Relaxed structures: FeCo2Ni

In FeCo2Ni, a fraction x of the Co atoms was replaced by Pt. Every composition used one cell of 8 atoms with 4 of these sites, and the atoms and the lattice relaxed.

FeCo2Ni (R3m), spin-polarized, relaxed in PBE (VASP):
{"group": "R3m", "cell": {"a": 2.491, "c": 24.677}, "sites": [["Co", "3a", 0, 0, 0.249], ["Co", "3a", 0, 0, 0.5018], ["Fe", "3a", 0, 0, 0.7498], ["Ni", "3a", 0, 0, 0.9995]]}

FeCoPtNi (R3m), spin-polarized, relaxed in PBE (VASP):
{"group": "R3m", "cell": {"a": 2.63, "c": 25.319}, "sites": [["Co", "3a", 0, 0, 0.255], ["Fe", "3a", 0, 0, 0.7454], ["Ni", "3a", 0, 0, 0.9992], ["Pt", "3a", 0, 0, 0.5004]]}

FePt2Ni (R3m), spin-polarized, relaxed in PBE (VASP):
{"group": "R3m", "cell": {"a": 2.705, "c": 26.168}, "sites": [["Fe", "3a", 0, 0, 0.2547], ["Ni", "3a", 0, 0, 0.9949], ["Pt", "3a", 0, 0, 0.506], ["Pt", "3a", 0, 0, 0.7444]]}
